Trigonal AuGaTe2 from first principles

The starting structure is that of CdSe (P6_3mc), with Cd replaced by equal parts of Au and Ga and Se replaced by Te in one ordered arrangement.

How was it computed?
The geometry is from PBE (GPAW, 550 eV cutoff) under symmetry constraints. Values from the machine-learned potential PET-MAD-S 1.6 follow a separate relaxation.

Computing times, on virtual CPUs of a shared server
Method | k-points | One run
PBE (GPAW) | 9×9×5 | 76 s on 2 CPUs
PET-MAD-S 1.6 | n/a | under 1 s on 1 CPU
One run is the wall time to compute the 4-atom cell from scratch, at fixed geometry with those k-points, plus any analysis of its bands, orbitals and charges, which differs between methods.

The density of states is a broadened average over interpolated bands, and can be 20% or more from the value at the Fermi level itself.

Where are the atoms?
The crystal is trigonal (P3m1). Its primitive cell in JSON:
{"lattice_angstrom": [[4.5173, 0.0, 0.0], [-2.2587, 3.9121, 0.0], [0.0, 0.0, 7.2414]], "species": ["Ga", "Te", "Te", "Au"], "fractional": [[0.6667, 0.3333, 0.0205], [0.0, 0.0, 0.8733], [0.6667, 0.3333, 0.3873], [0.0, 0.0, 0.4706]]}

What is known of its stability?
At 0 K, PBE finds no imaginary vibration at the zone centre.

What does the calculation predict?
Property | Method and value
Formation energy (eV/atom) | PBE gives −0.182, PET-MAD-S 1.6 gives −0.197
Bulk modulus (GPa) | PBE gives 41, PET-MAD-S 1.6 gives 50
Density of states within 0.4 eV of E_F (states/eV per atom) | PBE gives 0.34
Shear modulus (GPa) | PBE gives 10, PET-MAD-S 1.6 gives 13